Relaxed structures: Sc2AlNbO7

Films of Sc2AlNbO7 with (010) faces were cut to different thicknesses. Each has the bulk's composition, and bare surfaces. Indices refer to the conventional cell of the ordered crystal (Cm). The in-plane lattice was held at the bulk's, and all atoms relaxed.

Sc2AlNbO7 (Cm), relaxed in r2SCAN+rVV10:
{"group": "Cm", "cell": {"a": 6.385, "b": 8.808, "c": 5.145, "beta": 100.42}, "sites": [["Al", "2a", 0.2531, 0, 0.3962], ["Nb", "2a", 0.2473, 0.5, 0.5973], ["O", "2a", 0.0078, 0, 0.5092], ["O", "2a", 0.0756, 0.5, 0.2525], ["O", "2a", 0.431, 0, 0.7141], ["O", "4b", 0.2309, 0.1707, 0.2071], ["O", "4b", 0.2657, 0.3233, 0.799], ["Sc", "4b", 0.496, 0.1908, 0.0093]]}

The (010) surface of Sc2AlNbO7 (Cm), 4.4 Å film, relaxed in HSE06:
11
Lattice="5.1564 -0.0144 0 -1.1459 6.2499 0 0 0 16.361" pbc="T T F"
O 0.151 4.764 6.61
Sc 0.012 0.136 6.715
O 3.791 1.416 6.693
O 1.369 0.564 8.18
Al 2.885 1.635 8.18
O 1.875 3.047 8.18
Nb 1.11 4.674 8.18
O 2.901 5.507 8.18
Sc 0.012 0.136 9.646
O 3.791 1.416 9.668
O 0.151 4.764 9.751

The (010) surface of Sc2AlNbO7 (Cm), 4.4 Å film, relaxed in PBEsol:
11
Lattice="5.1598 0 0 -1.1291 6.2349 0 0 0 16.361" pbc="T T F"
O 0.147 4.738 6.609
Sc 0.019 0.137 6.715
O 3.797 1.428 6.674
O 1.366 0.571 8.18
Al 2.906 1.628 8.18
O 1.9 3.049 8.18
Nb 1.122 4.678 8.18
O 2.919 5.525 8.18
Sc 0.019 0.137 9.646
O 3.797 1.428 9.687
O 0.147 4.738 9.752

The (010) surface of Sc2AlNbO7 (Cm), 4.4 Å film, relaxed in r2SCAN:
11
Lattice="5.1605 -0.0153 0 -1.1477 6.2794 0 0 0 16.361" pbc="T T F"
O 0.144 4.782 6.604
Sc 0.015 0.14 6.71
O 3.791 1.422 6.694
O 1.373 0.57 8.18
Al 2.883 1.645 8.18
O 1.877 3.058 8.18
Nb 1.111 4.697 8.18
O 2.913 5.531 8.18
Sc 0.015 0.14 9.651
O 3.791 1.422 9.667
O 0.144 4.782 9.757

The (010) surface of Sc2AlNbO7 (Cm), 4.4 Å film, relaxed in r2SCAN+rVV10:
11
Lattice="5.1452 -0.0117 0 -1.14 6.2821 0 0 0 16.361" pbc="T T F"
O 0.145 4.784 6.603
Sc 0.018 0.141 6.709
O 3.779 1.427 6.693
O 1.371 0.569 8.18
Al 2.876 1.647 8.18
O 1.871 3.06 8.18
Nb 1.112 4.7 8.18
O 2.909 5.538 8.18
Sc 0.018 0.141 9.652
O 3.779 1.427 9.668
O 0.145 4.784 9.758

The (010) surface of Sc2AlNbO7 (Cm), 8.9 Å film, relaxed in HSE06:
22
Lattice="5.1564 -0.0144 0 -1.1459 6.2499 0 0 0 20.7897" pbc="T T F"
O 0.193 4.926 6.466
O 3.777 1.433 6.651
Sc 0.064 0.265 6.84
O 1.841 3.024 7.863
Nb 1.15 4.685 7.998
Al 2.847 1.612 8.116
O 2.857 5.566 8.201
O 1.43 0.486 8.331
O 3.834 1.654 9.584
O 0.106 4.466 9.556
Sc 3.957 6.177 9.941
Sc 4.53 3.052 10.849
O 0.679 1.342 11.233
O 3.261 4.779 11.205
O 0.857 3.611 12.459
O 3.43 2.441 12.589
Al 2.274 4.737 12.674
Nb 1.722 1.56 12.792
O 1.268 6.149 12.926
Sc -0.509 3.39 13.95
O 3.204 4.558 14.139
O 0.766 1.801 14.324

The (010) surface of Sc2AlNbO7 (Cm), 8.9 Å film, relaxed in PBEsol:
22
Lattice="5.1598 0 0 -1.1291 6.2349 0 0 0 20.7897" pbc="T T F"
O 0.194 4.912 6.463
O 3.783 1.447 6.631
Sc 0.072 0.272 6.846
O 1.864 3.02 7.864
Nb 1.163 4.686 8.002
Al 2.865 1.597 8.116
O 2.872 5.587 8.202
O 1.423 0.491 8.344
O 3.844 1.655 9.597
O 0.111 4.452 9.561
Sc 3.978 6.173 9.942
Sc 4.543 3.056 10.848
O 0.676 1.335 11.228
O 3.28 4.773 11.192
O 0.858 3.609 12.446
O 3.436 2.47 12.588
Al 2.3 4.714 12.674
Nb 1.727 1.569 12.788
O 1.299 6.137 12.926
Sc -0.493 3.389 13.944
O 3.219 4.564 14.158
O 0.759 1.795 14.326

The (010) surface of Sc2AlNbO7 (Cm), 8.9 Å film, relaxed in r2SCAN:
22
Lattice="5.1605 -0.0153 0 -1.1477 6.2794 0 0 0 20.7897" pbc="T T F"
O 0.19 4.956 6.459
O 3.771 1.438 6.66
Sc 0.072 0.28 6.841
O 1.829 3.027 7.857
Nb 1.155 4.709 7.997
Al 2.839 1.624 8.124
O 2.876 5.583 8.197
O 1.434 0.489 8.343
O 3.831 1.656 9.589
O 0.111 4.489 9.567
Sc 3.963 6.201 9.943
Sc 4.537 3.061 10.847
O 0.685 1.349 11.222
O 3.257 4.796 11.201
O 0.86 3.629 12.446
O 3.45 2.443 12.592
Al 2.265 4.763 12.666
Nb 1.729 1.569 12.793
O 1.255 6.167 12.933
Sc -0.502 3.42 13.949
O 3.197 4.578 14.13
O 0.764 1.816 14.331

The (010) surface of Sc2AlNbO7 (Cm), 8.9 Å film, relaxed in r2SCAN+rVV10:
22
Lattice="5.1452 -0.0117 0 -1.14 6.2821 0 0 0 20.7897" pbc="T T F"
O 0.193 4.961 6.467
O 3.752 1.439 6.666
Sc 0.076 0.285 6.845
O 1.816 3.027 7.868
Nb 1.158 4.715 8.005
Al 2.827 1.627 8.133
O 2.879 5.584 8.201
O 1.429 0.488 8.353
O 3.819 1.656 9.594
O 0.121 4.497 9.579
Sc 3.958 6.207 9.946
Sc 4.528 3.066 10.844
O 0.691 1.356 11.211
O 3.249 4.797 11.195
O 0.859 3.629 12.437
O 3.449 2.443 12.589
Al 2.257 4.768 12.657
Nb 1.728 1.574 12.785
O 1.246 6.168 12.922
Sc -0.494 3.427 13.945
O 3.182 4.58 14.124
O 0.763 1.82 14.323

The (010) surface of Sc2AlNbO7 (Cm), 13.3 Å film, relaxed in HSE06:
33
Lattice="5.1564 -0.0144 0 -1.1459 6.2499 0 0 0 25.2184" pbc="T T F"
O 0.179 4.948 6.451
O 3.791 1.495 6.687
Sc 0.068 0.31 6.816
O 1.826 3.047 7.851
Nb 1.14 4.708 7.981
Al 2.839 1.648 8.145
O 2.851 5.593 8.168
O 1.421 0.506 8.31
O 3.791 1.68 9.639
O 0.13 4.491 9.563
Sc 3.921 6.177 9.895
Sc 4.565 3.1 10.897
O 0.738 1.382 11.083
O 3.259 4.741 11.129
Nb 1.786 1.513 12.609
O 3.366 2.583 12.609
O 0.85 3.504 12.609
Al 2.293 4.597 12.609
O 1.425 6.147 12.609
O 0.738 1.382 14.135
O 3.259 4.741 14.089
Sc 4.565 3.1 14.321
Sc 3.921 6.177 15.324
O 3.791 1.68 15.579
O 0.13 4.491 15.656
O 1.421 0.506 16.909
Al 2.839 1.648 17.073
O 2.851 5.593 17.051
Nb 1.14 4.708 17.237
O 1.826 3.047 17.367
Sc 0.068 0.31 18.402
O 3.791 1.495 18.531
O 0.179 4.948 18.767

The (010) surface of Sc2AlNbO7 (Cm), 13.3 Å film, relaxed in PBEsol:
33
Lattice="5.1598 0 0 -1.1291 6.2349 0 0 0 25.2184" pbc="T T F"
O 0.179 4.934 6.457
O 3.803 1.519 6.68
Sc 0.078 0.321 6.827
O 1.849 3.045 7.862
Nb 1.153 4.712 7.993
Al 2.859 1.635 8.156
O 2.865 5.619 8.171
O 1.415 0.513 8.327
O 0.137 4.479 9.578
O 3.799 1.681 9.665
Sc 3.939 6.171 9.901
Sc 4.581 3.104 10.901
O 0.743 1.372 11.077
O 3.267 4.735 11.112
Nb 1.794 1.508 12.609
O 3.356 2.626 12.609
O 0.832 3.497 12.609
Al 2.317 4.552 12.609
O 1.469 6.129 12.609
O 0.743 1.372 14.141
O 3.267 4.735 14.106
Sc 4.581 3.104 14.317
Sc 3.939 6.171 15.317
O 3.799 1.681 15.553
O 0.137 4.479 15.64
O 1.415 0.513 16.891
O 2.865 5.619 17.048
Al 2.859 1.635 17.062
Nb 1.153 4.712 17.225
O 1.849 3.045 17.356
Sc 0.078 0.321 18.391
O 3.803 1.519 18.538
O 0.179 4.934 18.761

The (010) surface of Sc2AlNbO7 (Cm), 13.3 Å film, relaxed in r2SCAN:
33
Lattice="5.1605 -0.0153 0 -1.1477 6.2794 0 0 0 25.2184" pbc="T T F"
O 0.176 4.981 6.45
O 3.787 1.506 6.709
Sc 0.076 0.328 6.823
O 1.81 3.051 7.853
Nb 1.144 4.734 7.987
Al 2.829 1.662 8.163
O 2.869 5.611 8.167
O 1.424 0.511 8.327
O 0.137 4.518 9.582
O 3.784 1.683 9.655
Sc 3.923 6.199 9.904
Sc 4.574 3.112 10.9
O 0.744 1.389 11.075
O 3.252 4.754 11.127
Nb 1.798 1.515 12.609
O 3.377 2.597 12.609
O 0.846 3.519 12.609
Al 2.288 4.609 12.609
O 1.43 6.164 12.609
O 0.744 1.389 14.143
O 3.252 4.754 14.091
Sc 4.574 3.112 14.319
Sc 3.923 6.199 15.314
O 3.784 1.683 15.563
O 0.137 4.518 15.636
O 1.424 0.511 16.891
Al 2.829 1.662 17.055
O 2.869 5.611 17.051
Nb 1.144 4.734 17.232
O 1.81 3.051 17.365
Sc 0.076 0.328 18.395
O 3.787 1.506 18.51
O 0.176 4.981 18.769

The (010) surface of Sc2AlNbO7 (Cm), 13.3 Å film, relaxed in r2SCAN+rVV10:
33
Lattice="5.1452 -0.0117 0 -1.14 6.2821 0 0 0 25.2184" pbc="T T F"
O 0.179 4.987 6.469
O 3.769 1.51 6.729
Sc 0.08 0.335 6.839
O 1.794 3.05 7.877
Nb 1.148 4.741 8.006
Al 2.816 1.665 8.186
O 2.872 5.612 8.181
O 1.419 0.51 8.349
O 0.148 4.529 9.607
O 3.769 1.682 9.674
Sc 3.916 6.205 9.919
Sc 4.567 3.116 10.905
O 0.75 1.395 11.074
O 3.239 4.753 11.129
Nb 1.801 1.518 12.609
O 3.379 2.596 12.609
O 0.843 3.519 12.609
Al 2.278 4.611 12.609
O 1.426 6.164 12.609
O 0.75 1.395 14.144
O 3.239 4.753 14.09
Sc 4.567 3.116 14.313
Sc 3.916 6.205 15.299
O 3.769 1.682 15.544
O 0.148 4.529 15.612
O 1.419 0.51 16.87
Al 2.816 1.665 17.033
O 2.872 5.612 17.037
Nb 1.148 4.741 17.212
O 1.794 3.05 17.341
Sc 0.08 0.335 18.379
O 3.769 1.51 18.489
O 0.179 4.987 18.749
